Relaxed structures: AuPS2

Biaxial strain was applied to AuPS2 in the (100) plane. Positive strain is tensile. Indices refer to the conventional cell of the ordered crystal (Pm). The atoms and the rest of the lattice relaxed, so that the only stress is the imposed one.

AuPS2 (Pm), relaxed in vdW-DF2 (VASP):
{"group": "Pm", "cell": {"a": 5.598, "b": 3.361, "c": 5.733, "beta": 110.64}, "sites": [["Au", "1a", 0.9959, 0, 0.9995], ["P", "1a", 0.1268, 0, 0.6534], ["S", "1a", 0.819, 0, 0.3294], ["S", "1b", 0.3926, 0.5, 0.6568]]}

AuPS2 (Pm), relaxed in optB86b-vdW (VASP):
{"group": "Pm", "cell": {"a": 5.277, "b": 3.232, "c": 5.549, "beta": 112.32}, "sites": [["Au", "1a", 0.9949, 0, 0.0019], ["P", "1a", 0.1306, 0, 0.6574], ["S", "1a", 0.7996, 0, 0.3195], ["S", "1b", 0.4093, 0.5, 0.6603]]}

AuPS2 (Pm), -1% biaxial strain in the (100) plane, relaxed in HSE06+D3 (VASP):
{"group": "Pm", "cell": {"a": 5.485, "b": 3.183, "c": 5.537, "beta": 110.21}, "sites": [["Au", "1a", 0.0038, 0, 0.9988], ["P", "1a", 0.6547, 0, 0.1291], ["S", "1a", 0.3315, 0, 0.8209], ["S", "1b", 0.6491, 0.5, 0.3856]]}

AuPS2 (Pm), -1% biaxial strain in the (100) plane, relaxed in rVV10 (our DFT code):
{"group": "Pm", "cell": {"a": 5.376, "b": 3.243, "c": 5.565, "beta": 111.79}, "sites": [["Au", "1a", 0.9945, 0, 0.0019], ["P", "1a", 0.1312, 0, 0.6568], ["S", "1a", 0.8032, 0, 0.3239], ["S", "1b", 0.4054, 0.5, 0.6565]]}

AuPS2 (Pm), -1% biaxial strain in the (100) plane, relaxed in r2SCAN+D3(BJ) (our DFT code):
{"group": "Pm", "cell": {"a": 5.355, "b": 3.189, "c": 5.471, "beta": 112.18}, "sites": [["Au", "1a", 0.9965, 0, 0.0016], ["P", "1a", 0.1308, 0, 0.6575], ["S", "1a", 0.8051, 0, 0.3215], ["S", "1b", 0.402, 0.5, 0.6585]]}

AuPS2 (Pm), -1% biaxial strain in the (100) plane, relaxed in vdW-DF2 (VASP):
{"group": "Pm", "cell": {"a": 5.646, "b": 3.328, "c": 5.675, "beta": 110.68}, "sites": [["Au", "1a", 0.9966, 0, 0.0007], ["P", "1a", 0.1281, 0, 0.6539], ["S", "1a", 0.8187, 0, 0.3306], ["S", "1b", 0.3909, 0.5, 0.6539]]}

AuPS2 (Pm), -1% biaxial strain in the (100) plane, relaxed in r2SCAN+D4 (our DFT code):
{"group": "Pm", "cell": {"a": 5.406, "b": 3.193, "c": 5.477, "beta": 111.99}, "sites": [["Au", "1a", 0.9964, 0, 0.0009], ["P", "1a", 0.1303, 0, 0.6572], ["S", "1a", 0.8085, 0, 0.3222], ["S", "1b", 0.3992, 0.5, 0.6588]]}

AuPS2 (Pm), -1% biaxial strain in the (100) plane, relaxed in rev-vdW-DF2 (CP2K):
{"group": "Pm", "cell": {"a": 5.349, "b": 3.214, "c": 5.52, "beta": 112.33}, "sites": [["Au", "1a", 0.9948, 0, 0.0028], ["P", "1a", 0.1315, 0, 0.6573], ["S", "1a", 0.7994, 0, 0.3209], ["S", "1b", 0.4087, 0.5, 0.658]]}

AuPS2 (Pm), +1% biaxial strain in the (100) plane, relaxed in HSE06+D3 (VASP):
{"group": "Pm", "cell": {"a": 5.451, "b": 3.247, "c": 5.596, "beta": 110.1}, "sites": [["Au", "1a", 0.9974, 0, 0.0009], ["P", "1a", 0.1264, 0, 0.6538], ["S", "1a", 0.8227, 0, 0.3288], ["S", "1b", 0.3879, 0.5, 0.6556]]}

AuPS2 (Pm), +1% biaxial strain in the (100) plane, relaxed in rVV10 (our DFT code):
{"group": "Pm", "cell": {"a": 5.278, "b": 3.309, "c": 5.677, "beta": 111.78}, "sites": [["Au", "1a", 0.9926, 0, 0.9987], ["P", "1a", 0.1285, 0, 0.6557], ["S", "1a", 0.8037, 0, 0.3211], ["S", "1b", 0.4095, 0.5, 0.6636]]}

AuPS2 (Pm), +1% biaxial strain in the (100) plane, relaxed in r2SCAN+D3(BJ) (our DFT code):
{"group": "Pm", "cell": {"a": 5.261, "b": 3.253, "c": 5.581, "beta": 112.04}, "sites": [["Au", "1a", 0.9944, 0, 0.9982], ["P", "1a", 0.1281, 0, 0.6564], ["S", "1a", 0.8063, 0, 0.3192], ["S", "1b", 0.4056, 0.5, 0.6653]]}

AuPS2 (Pm), +1% biaxial strain in the (100) plane, relaxed in vdW-DF2 (VASP):
{"group": "Pm", "cell": {"a": 5.551, "b": 3.395, "c": 5.79, "beta": 110.69}, "sites": [["Au", "1a", 0.9952, 0, 0.9982], ["P", "1a", 0.1256, 0, 0.6529], ["S", "1a", 0.8192, 0, 0.328], ["S", "1b", 0.3944, 0.5, 0.6601]]}

AuPS2 (Pm), +1% biaxial strain in the (100) plane, relaxed in r2SCAN+D4 (our DFT code):
{"group": "Pm", "cell": {"a": 5.31, "b": 3.258, "c": 5.587, "beta": 111.87}, "sites": [["Au", "1a", 0.9943, 0, 0.9975], ["P", "1a", 0.1276, 0, 0.6562], ["S", "1a", 0.8097, 0, 0.3198], ["S", "1b", 0.4028, 0.5, 0.6656]]}

AuPS2 (Pm), +1% biaxial strain in the (100) plane, relaxed in rev-vdW-DF2 (CP2K):
{"group": "Pm", "cell": {"a": 5.249, "b": 3.279, "c": 5.631, "beta": 112.23}, "sites": [["Au", "1a", 0.9924, 0, 0.9995], ["P", "1a", 0.1289, 0, 0.6561], ["S", "1a", 0.7997, 0, 0.3184], ["S", "1b", 0.4133, 0.5, 0.6651]]}

AuPS2 (Pm), +2% biaxial strain in the (100) plane, relaxed in HSE06+D3 (VASP):
{"group": "Pm", "cell": {"a": 5.416, "b": 3.279, "c": 5.651, "beta": 110.21}, "sites": [["Au", "1a", 0.9968, 0, 0.9993], ["P", "1a", 0.125, 0, 0.6534], ["S", "1a", 0.8237, 0, 0.3269], ["S", "1b", 0.3889, 0.5, 0.6595]]}

AuPS2 (Pm), +2% biaxial strain in the (100) plane, relaxed in rVV10 (our DFT code):
{"group": "Pm", "cell": {"a": 5.232, "b": 3.341, "c": 5.733, "beta": 111.88}, "sites": [["Au", "1a", 0.9916, 0, 0.997], ["P", "1a", 0.1271, 0, 0.6551], ["S", "1a", 0.804, 0, 0.3193], ["S", "1b", 0.4117, 0.5, 0.6677]]}

AuPS2 (Pm), +2% biaxial strain in the (100) plane, relaxed in r2SCAN+D3(BJ) (our DFT code):
{"group": "Pm", "cell": {"a": 5.216, "b": 3.285, "c": 5.636, "beta": 112.06}, "sites": [["Au", "1a", 0.9933, 0, 0.9963], ["P", "1a", 0.1267, 0, 0.6559], ["S", "1a", 0.807, 0, 0.3178], ["S", "1b", 0.4075, 0.5, 0.6691]]}

AuPS2 (Pm), +2% biaxial strain in the (100) plane, relaxed in vdW-DF2 (VASP):
{"group": "Pm", "cell": {"a": 5.507, "b": 3.428, "c": 5.847, "beta": 110.81}, "sites": [["Au", "1a", 0.9945, 0, 0.9967], ["P", "1a", 0.1242, 0, 0.6524], ["S", "1a", 0.8195, 0, 0.3263], ["S", "1b", 0.3962, 0.5, 0.6638]]}

AuPS2 (Pm), +2% biaxial strain in the (100) plane, relaxed in optB86b-vdW (VASP):
{"group": "Pm", "cell": {"a": 5.18, "b": 3.296, "c": 5.659, "beta": 112.29}, "sites": [["Au", "1a", 0.9925, 0, 0.9983], ["P", "1a", 0.1278, 0, 0.6562], ["S", "1a", 0.8003, 0, 0.3168], ["S", "1b", 0.4137, 0.5, 0.6678]]}

AuPS2 (Pm), +2% biaxial strain in the (100) plane, relaxed in r2SCAN+D4 (our DFT code):
{"group": "Pm", "cell": {"a": 5.263, "b": 3.29, "c": 5.642, "beta": 111.89}, "sites": [["Au", "1a", 0.9932, 0, 0.9957], ["P", "1a", 0.1262, 0, 0.6556], ["S", "1a", 0.8103, 0, 0.3184], ["S", "1b", 0.4047, 0.5, 0.6695]]}

AuPS2 (Pm), +2% biaxial strain in the (100) plane, relaxed in rev-vdW-DF2 (CP2K):
{"group": "Pm", "cell": {"a": 5.2, "b": 3.311, "c": 5.687, "beta": 112.29}, "sites": [["Au", "1a", 0.9912, 0, 0.9976], ["P", "1a", 0.1275, 0, 0.6554], ["S", "1a", 0.7999, 0, 0.3168], ["S", "1b", 0.4158, 0.5, 0.6693]]}

AuPS2 (Pm), +2% biaxial strain in the (100) plane, other dimensions held, relaxed in HSE06+D3 (VASP):
{"group": "Pm", "cell": {"a": 5.51, "b": 3.279, "c": 5.651, "beta": 110.49}, "sites": [["Au", "1a", 0.9976, 0, 0.9986], ["P", "1a", 0.1246, 0, 0.6536], ["S", "1a", 0.8275, 0, 0.3257], ["S", "1b", 0.3847, 0.5, 0.6613]]}

AuPS2 (Pm), +2% biaxial strain in the (100) plane, other dimensions held, relaxed in rVV10 (our DFT code):
{"group": "Pm", "cell": {"a": 5.341, "b": 3.341, "c": 5.733, "beta": 112.15}, "sites": [["Au", "1a", 0.9917, 0, 0.9955], ["P", "1a", 0.1267, 0, 0.6552], ["S", "1a", 0.8092, 0, 0.3181], ["S", "1b", 0.4068, 0.5, 0.6702]]}

AuPS2 (Pm), +2% biaxial strain in the (100) plane, other dimensions held, relaxed in r2SCAN+D3(BJ) (our DFT code):
{"group": "Pm", "cell": {"a": 5.322, "b": 3.285, "c": 5.636, "beta": 112.46}, "sites": [["Au", "1a", 0.9938, 0, 0.995], ["P", "1a", 0.1262, 0, 0.6561], ["S", "1a", 0.8116, 0, 0.3161], ["S", "1b", 0.4028, 0.5, 0.6718]]}

AuPS2 (Pm), +2% biaxial strain in the (100) plane, other dimensions held, relaxed in vdW-DF2 (VASP):
{"group": "Pm", "cell": {"a": 5.611, "b": 3.428, "c": 5.847, "beta": 110.97}, "sites": [["Au", "1a", 0.9949, 0, 0.9957], ["P", "1a", 0.1238, 0, 0.6524], ["S", "1a", 0.824, 0, 0.3256], ["S", "1b", 0.3916, 0.5, 0.6654]]}

AuPS2 (Pm), +2% biaxial strain in the (100) plane, other dimensions held, relaxed in r2SCAN+D4 (our DFT code):
{"group": "Pm", "cell": {"a": 5.372, "b": 3.29, "c": 5.643, "beta": 112.28}, "sites": [["Au", "1a", 0.9937, 0, 0.9944], ["P", "1a", 0.1257, 0, 0.6559], ["S", "1a", 0.815, 0, 0.3167], ["S", "1b", 0.3999, 0.5, 0.6721]]}

AuPS2 (Pm), +2% biaxial strain in the (100) plane, other dimensions held, relaxed in rev-vdW-DF2 (CP2K):
{"group": "Pm", "cell": {"a": 5.314, "b": 3.311, "c": 5.687, "beta": 112.62}, "sites": [["Au", "1a", 0.9918, 0, 0.9964], ["P", "1a", 0.127, 0, 0.6557], ["S", "1a", 0.8053, 0, 0.3154], ["S", "1b", 0.4103, 0.5, 0.6716]]}
